Monoclinic Cs2NiP2O7 from first principles

The starting structure is that of Cs2CuP2O7 (Cc), with Cu replaced by Ni.

Method
VASP relaxed the atoms and the lattice in PBE+U, with PBE PAW potentials (O, P, Ni_pv, Cs_sv), a 520 eV cutoff, Gaussian smearing of 0.05 eV, U = 6.2 eV on Ni d and 4×4×3 k-points along the computed cell's own vectors. r2SCAN was run once at that geometry, with no U, from the same starting spins. The spins are collinear and spin–orbit coupling is left out, so no moment has an orbital part. An atom's moment is the part within a sphere round it, so the atoms' moments needn't add up to the cell's. In a test, such moments on V to Ni lay typically 0.2 to 0.4 μB from measured ordered moments. In a test, a search of spin orders like the one below ended with antiparallel spins for three in four known antiferromagnets, and with parallel ones for seven in eight ferromagnets.

Computing times, on virtual CPUs of a shared Intel Xeon server
Method | k-points | Work | Runs | Total CPU time
PBE+U (VASP) | 4×4×3 | 1 cell of 24 atoms, relaxed | 5 | 7.4 h
r2SCAN (VASP) | 4×4×3 | 1 cell of 24 atoms, fixed geometry | 1 | 2 h
A total includes any relaxation, mostly from another method's geometry, and further runs for band edges, spin states, other properties or references, whose cells and meshes can differ.

The PBE+U formation energy is against the pure elements, each relaxed by the same method but with no U on Ni. It includes the fitted corrections of Wang et al. (2021) that the Materials Project uses: −0.687 eV for each O and −2.541 eV for each Ni. In a test on known compounds, such values lay typically 0.05 eV per atom from measured enthalpies, and over 0.18 in one case of ten. It doesn't show whether the crystal is stable against other compounds.

Structure
The crystal is monoclinic, Cc (No. 9), with a = 7.626 Å, b = 13.136 Å, c = 10.084 Å, β = 110.8°. These and the sites are of the conventional cell, and the computed one has 24 atoms.

Element | Site | Position | Spin moment in PBE+U (μB) | Spin moment in r2SCAN (μB)
O | 4a | 0.3970, 0.1734, 0.4369 | 0.00 | 0.00
O | 4a | 0.2713, 0.3546, 0.4358 | 0.00 | 0.00
O | 4a | 0.1127, 0.0884, 0.9793 | 0.00 | 0.00
O | 4a | 0.3647, 0.2485, 0.6622 | 0.02 | 0.04
O | 4a | 0.0732, 0.2066, 0.4526 | 0.04 | 0.06
O | 4a | 0.3262, 0.5341, 0.3967 | 0.03 | 0.05
O | 4a | 0.4465, 0.5324, 0.1483 | 0.04 | 0.06
P | 4a | 0.4304, 0.4455, 0.4929 | 0.00 | 0.00
P | 4a | 0.2809, 0.2379, 0.4990 | 0.00 | 0.00
Ni | 4a | 0.4175, 0.6299, 0.2858 | 1.80 | 1.69
Cs | 4a | 0.3088, 0.2967, 0.1333 | 0.00 | 0.00
Cs | 4a | 0.3690, 0.0369, 0.8120 | 0.00 | 0.00

Results
Net spin moment of the 24-atom cell: PBE+U gives 4.00 μB, r2SCAN gives 3.99 μB
Formation energy: PBE+U gives −2.476 eV/atom
Volume: PBE+U gives 19.67 Å³ per atom

In PBE+U the state given has parallel spins, and a gap at the computed k-points. Its spins started with sizes of 3 μB on Ni. The crystal was first relaxed from a start with parallel spins, and one other pattern of signs was then tried at that geometry. The first state is the one given. The other had antiparallel spins that cancel, and lay within 1 meV per atom of Ni of it, above or below. So small a difference leaves the true order open. The relaxation kept the symmetry of the atoms and their starting spins. Any distortions of under 0.02 Å were then averaged out.